Orthorhombic RbBaI3 from first principles

This crystal was built from RbPbI3 (Pnma) by replacing Pb by Ba.

How was it computed?
The geometry is from PBEsol (Quantum ESPRESSO, 40 Ry cutoff) under symmetry constraints. Single-point runs followed with the hybrid B3LYP (VASP).

Computing times, on virtual CPUs of a shared server
Method | k-points | One run
PBEsol (Quantum ESPRESSO) | 2×5×1 | 3.8 min on 8 CPUs
rSCAN (VASP) | 2×5×1 | not given
B3LYP (VASP) | 1×3×1 | not given
One run is the wall time to compute the 20-atom cell from scratch, at fixed geometry with those k-points, plus any analysis of its bands, orbitals and charges, which differs between methods.

An atom moved by 1.0 Å as the cell relaxed, so its bonds may not be those that it was built with. The cell's proportions changed by 27% as it relaxed. Spin-orbit coupling is left out of the properties listed below, though the crystal holds I. The formation energy's elemental references include the I2 molecule.

What does the calculation predict?
Property | Method and value
Band gap (eV) | PBEsol gives 3.56, B3LYP gives 5.03
Formation energy (eV/atom) | PBEsol gives −1.877
Volume per atom (Å³) | PBEsol gives 45.03

In PBEsol the gap is direct; the valence edge is mainly I p; the conduction edge is mainly Ba d. Local-orbital PBE in the program CP2K disagrees on the volume per atom, giving 49.73 Å³. The machine-learned potential PET-OMAD-S+D3(BJ) disagrees on the volume per atom, giving 41.42 Å³.

What is known of its stability?
At 0 K, the machine-learned potential PET-OMAD-S+D3(BJ) finds no imaginary vibration in a supercell of 80 atoms.

Where are the atoms?
The crystal is orthorhombic (Pnma). Its primitive cell in POSCAR format:
RbBaI3
1.0
9.0763 0 0
0 5.132 0
0 0 19.3331
Rb I Ba
4 12 4
Direct
0.3822 0.75 0.205
0.6178 0.25 0.795
0.8822 0.75 0.295
0.1178 0.25 0.705
0.0072 0.25 0.9034
0.5072 0.25 0.5966
0.4928 0.75 0.4034
0.8305 0.75 0.7147
0.3305 0.75 0.7853
0.6695 0.25 0.2147
0.3696 0.25 0.0582
0.1695 0.25 0.2853
0.1304 0.75 0.5582
0.6304 0.75 0.9418
0.8696 0.25 0.4418
0.9928 0.75 0.0966
0.238 0.75 0.9551
0.262 0.25 0.4551
0.738 0.75 0.5449
0.762 0.25 0.0449